Orthorhombic Rb2ZnO2 from first principles

Rb2ZnO2 was derived from K2ZnO2 (Ibam) by replacing K by Rb.

r2SCAN: meta-GGA DFT (our DFT code), gave the structure
G0W0@r2SCAN: many-body GW (VASP), at the r2SCAN geometry
PBEsol: plane-wave DFT (our DFT code), relaxed for itself

Computing times, on virtual CPUs of a shared AMD EPYC server
Method | k-points | One run
r2SCAN (our DFT code) | 6×6×6 | 67 s on 1 CPU
PBEsol (our DFT code) | 6×6×6 | 38 s on 1 CPU
LAK (VASP) | 6×6×6 | not given
TASK (GPAW) | 6×6×6 | not given
HSE06 (our DFT code) | 4×4×4 | 60 s on 2 CPUs
DD-RSH-CAM (our DFT code) | 4×4×4 | 67 s on 2 CPUs
G0W0@r2SCAN (VASP) | 3×3×3 | not given
evGW0@r2SCAN (VASP) | 3×3×3 | not given
One run is the wall time to compute the 10-atom cell from scratch, at fixed geometry with those k-points, plus any analysis of its bands, orbitals and charges, which differs between methods. One run of DD-RSH-CAM (our DFT code) leaves out the run for its permittivity.

The G0W0@r2SCAN gap is rough, as its basis and k-mesh aren't fully converged.

The crystal is orthorhombic (Ibam). Its primitive cell in POSCAR format:
Rb2ZnO2
1.0
-3.1221 5.5134 2.734
3.1221 -5.5134 2.734
3.1221 5.5134 -2.734
O Rb Zn
4 4 2
Direct
0.5917 0.6726 0.2643
0.4083 0.3274 0.7357
0.9083 0.1726 0.0809
0.0917 0.8274 0.9191
0.847 0.6489 0.4959
0.153 0.3511 0.5041
0.653 0.1489 0.8019
0.347 0.8511 0.1981
0.75 0.75 0
0.25 0.25 0

Band gap (eV): r2SCAN gives 2.61, G0W0@r2SCAN gives 3.92, PBEsol gives 2.04
Formation energy (eV/atom): r2SCAN gives −1.423, PBEsol gives −1.298
Volume per atom (Å³): r2SCAN gives 18.82, PBEsol gives 18.52
Mean static permittivity: r2SCAN gives 11.5, PBEsol gives 13.4
Bulk modulus (GPa): PBEsol gives 41
Harmonic-mean electron mass (m_e): r2SCAN gives 0.341, PBEsol gives 0.318

In r2SCAN the gap is nearly direct; the valence edge is mainly O p. The self-consistent evGW0@r2SCAN in the program VASP gives a band gap of 4.17 eV. The hybrid DD-RSH-CAM in our DFT code disagrees on the band gap, giving 5.47 eV.

At 0 K, r2SCAN finds no imaginary vibration at the zone centre, though the machine-learned potential SevenNet-0 finds a vibration that is very soft or unstable.